Relaxed structures: B2NP

One point defect at a time was put into B2NP: B vacancy (next to 3 N and 1 P); P vacancy; B-on-P antisite. The perfect cell has 28 atoms. Its lattice was held, and the atoms relaxed.

A neutral B vacancy (next to 3 N and 1 P) in B2NP (R3m), 28-atom cell, relaxed in r2SCAN (VASP):
{"group": "R3", "cell": {"a": 7.694, "c": 14.417}, "sites": [["B", "3a", 0, 0, 0.5869], ["B", "9b", 0.0447, 0.229, 0.2537], ["B", "9b", 0.0652, 0.233, 0.7279], ["B", "9b", 0.1343, 0.7, 0.0578], ["B", "9b", 0.1396, 0.7176, 0.5926], ["N", "3a", 0, 0, 0.6937], ["N", "9b", 0.0367, 0.2307, 0.3592], ["N", "9b", 0.0966, 0.7232, 0.6914], ["P", "3a", 0, 0, 0.1826], ["P", "9b", 0.0502, 0.238, 0.8659], ["P", "9b", 0.1454, 0.7188, 0.1936]]}

A neutral P vacancy in B2NP (R3m), 28-atom cell, spin-polarized, relaxed in r2SCAN (VASP):
{"group": "R3", "cell": {"a": 7.694, "c": 14.417}, "sites": [["B", "3a", 0, 0, 0.0543], ["B", "3a", 0, 0, 0.5851], ["B", "9b", 0.0354, 0.1874, 0.2529], ["B", "9b", 0.0571, 0.2453, 0.7275], ["B", "9b", 0.1494, 0.715, 0.0632], ["B", "9b", 0.1513, 0.7289, 0.5821], ["N", "3a", 0, 0, 0.6943], ["N", "9b", 0.044, 0.2254, 0.3613], ["N", "9b", 0.1484, 0.7195, 0.6911], ["P", "9b", 0.0656, 0.2554, 0.8634], ["P", "9b", 0.1419, 0.7286, 0.1985]]}

A neutral P vacancy in B2NP (R3m), 28-atom cell, spin-polarized, relaxed in LDA (VASP):
{"group": "R3", "cell": {"a": 7.609, "c": 14.338}, "sites": [["B", "3a", 0, 0, 0.0517], ["B", "3a", 0, 0, 0.5856], ["B", "9b", 0.0337, 0.1795, 0.2531], ["B", "9b", 0.0532, 0.2441, 0.7266], ["B", "9b", 0.1472, 0.7155, 0.0628], ["B", "9b", 0.1515, 0.7292, 0.583], ["N", "3a", 0, 0, 0.6944], ["N", "9b", 0.0447, 0.2264, 0.3617], ["N", "9b", 0.1484, 0.7182, 0.6918], ["P", "9b", 0.0657, 0.2567, 0.8631], ["P", "9b", 0.1423, 0.7309, 0.1984]]}

A neutral B-on-P antisite in B2NP (R3m), 28-atom cell, relaxed in r2SCAN (VASP):
{"group": "R3", "cell": {"a": 7.694, "c": 14.417}, "sites": [["B", "3a", 0, 0, 0.0717], ["B", "3a", 0, 0, 0.1915], ["B", "3a", 0, 0, 0.5849], ["B", "9b", 0.042, 0.2156, 0.2504], ["B", "9b", 0.0529, 0.2406, 0.7272], ["B", "9b", 0.1436, 0.7121, 0.0607], ["B", "9b", 0.1447, 0.7187, 0.5855], ["N", "3a", 0, 0, 0.6932], ["N", "9b", 0.045, 0.2321, 0.3592], ["N", "9b", 0.1405, 0.7171, 0.6936], ["P", "9b", 0.0533, 0.2442, 0.8633], ["P", "9b", 0.1428, 0.7207, 0.1963]]}

A neutral B-on-P antisite in B2NP (R3m), 28-atom cell, relaxed in LDA (VASP):
{"group": "R3", "cell": {"a": 7.609, "c": 14.338}, "sites": [["B", "3a", 0, 0, 0.0709], ["B", "3a", 0, 0, 0.1913], ["B", "3a", 0, 0, 0.5854], ["B", "9b", 0.0417, 0.2141, 0.2511], ["B", "9b", 0.0511, 0.2402, 0.7265], ["B", "9b", 0.1429, 0.7126, 0.0602], ["B", "9b", 0.145, 0.7186, 0.5863], ["N", "3a", 0, 0, 0.6933], ["N", "9b", 0.0453, 0.2328, 0.3595], ["N", "9b", 0.1409, 0.7166, 0.6939], ["P", "9b", 0.0532, 0.2445, 0.8628], ["P", "9b", 0.1429, 0.7213, 0.196]]}
